Crystal record: AlNbO4 (P21212)

The starting structure is that of SnO2 (Pbcn), with Sn replaced by equal parts of Al and Nb in one ordered arrangement.

How was it computed?
We optimised the atoms and lattice with plane-wave PBEsol in VASP, keeping the symmetry. We then ran G0W0@r2SCAN (VASP) on the result. For comparison we relaxed it with the machine-learned potential SevenNet-l3i5.

Computing times, on virtual CPUs of a shared AMD EPYC server
Method | k-points | One run
PBEsol (VASP) | 6×6×5 | 3.4 min on 1 CPU
r2SCAN (VASP) | 6×6×5 | 8.5 min on 1 CPU
DSH (VASP) | 4×3×3 | 8.4 min on 16 CPUs
HSE06 (VASP) | 4×3×3 | 11 min on 6 CPUs
G0W0@r2SCAN (VASP) | 3×2×2 | 7.3 min on 8 CPUs
evGW0@r2SCAN (VASP) | 3×2×2 | 8.7 min on 12 CPUs
SevenNet-l3i5 | n/a | 1.2 s on 1 CPU
One run is the wall time to compute the 12-atom cell from scratch, at fixed geometry with those k-points, plus any analysis of its bands, orbitals and charges, which differs between methods. One run of DSH (VASP) leaves out the run for its permittivity.

The G0W0@r2SCAN gap is rough, as its basis and k-mesh aren't fully converged.

Where are the atoms?
The crystal is orthorhombic, P21212 (No. 18), with a = 4.492 Å, b = 4.936 Å, c = 5.488 Å. Its sites are O 4c (0.275, 0.660, 0.138), 4c (0.266, 0.174, 0.373); Al 2a (0, 0, 0.584); Nb 2b (1/2, 0, 0.116).

What does the calculation predict?
Band gap (eV): PBEsol gives 2.27, G0W0@r2SCAN gives 3.87
Formation energy (eV/atom): PBEsol gives −2.872, SevenNet-l3i5 gives −2.660
Volume per atom (Å³): PBEsol gives 10.14, SevenNet-l3i5 gives 10.55
Mean static permittivity: PBEsol gives 47.4
Bulk modulus (GPa): PBEsol gives 212, SevenNet-l3i5 gives 195
Harmonic-mean electron mass (m_e): PBEsol gives 1.221

In PBEsol the gap is indirect; the valence edge is mainly O p; the conduction edge is mainly Nb d. The self-consistent evGW0@r2SCAN in the program VASP gives a band gap of 4.13 eV.

What has been measured?
A sample of this composition has been made, with a cell that fits C2/m (Powder Diffraction, 1991).

What is known of its stability?
At 0 K, PBEsol finds no imaginary vibration at the zone centre.